Computed properties of Lu4NO3 (Pm-3m)

This crystal was modelled from Sc4NO3 (Pm-3m) by replacing Sc by Lu.

Method
We optimised the atoms and lattice with plane-wave r2SCAN in our DFT code, keeping the symmetry. For comparison we relaxed it with the hybrid HSE06 (our DFT code) and PBEsol (our DFT code).

Computing times, on virtual CPUs of a shared AMD EPYC server
Method | k-points | One run
r2SCAN (our DFT code) | 9×9×9 | 44 s on 1 CPU
PBEsol (our DFT code) | 9×9×9 | 22 s on 1 CPU
OFR2 (VASP) | 9×9×9 | not given
TPSS (VASP) | 9×9×9 | not given
HSE06 (our DFT code) | 7×7×7 | 69 s on 6 CPUs
HSE12s+SOC (our DFT code) | 7×7×7 | 2.9 min on 16 CPUs
One run is the wall time to compute the 8-atom cell from scratch, at fixed geometry with those k-points, plus any analysis of its bands, orbitals and charges, which differs between methods.

The resistivity is only the part that phonons cause in a perfect, ordered crystal, by the Boltzmann equation with harmonic phonons and no thermal expansion. In tests, half of 74 compounds measured 1.1 to 2 times r2SCAN's value, or 1.2 to 2.1 times PBEsol's, in part from their defects. A quarter measured more, carbides often several times as much, and a few about a third less than was computed. Oxides are less sure: in IrO₂, both functionals give only about a quarter of a clean crystal's value. HSE06 tends to make a metal's bands too wide and its moments too large, so a GGA is often nearer to measurement. A review of the runs doubts the volume per atom and formation energy from TPSS (VASP), as the cell may not be fully relaxed.

Structure
data_Lu4NO3
_symmetry_space_group_name_H-M 'Pm-3m'
_symmetry_Int_Tables_number 221
_cell_length_a 4.682
_cell_length_b 4.682
_cell_length_c 4.682
_cell_angle_alpha 90
_cell_angle_beta 90
_cell_angle_gamma 90
loop_
_atom_site_label
_atom_site_fract_x
_atom_site_fract_y
_atom_site_fract_z
N1 0.5 0.5 0.5
O1 0 0 0.5
Lu1 0 0 0
Lu2 0 0.5 0.5

Properties
Formation energy (eV/atom): r2SCAN gives −2.714, HSE06 gives −2.508, PBEsol gives −2.618
Volume per atom (Å³): r2SCAN gives 12.83, HSE06 gives 12.95, PBEsol gives 12.60
Resistivity from phonons at 300 K (mean over directions), in μΩ cm: PBEsol gives 15.6
Bulk modulus (GPa): HSE06 gives 166, PBEsol gives 173

It has no band gap in r2SCAN, and the states at the Fermi level are mainly Lu d. It has none in HSE06 or HSE12s+SOC either.

Stability
At 0 K, PBEsol finds no imaginary vibration in a supercell of 216 atoms, though the machine-learned potential SevenNet-0 finds it unstable, with imaginary vibration in a supercell of 64 atoms (down to 369i cm⁻¹).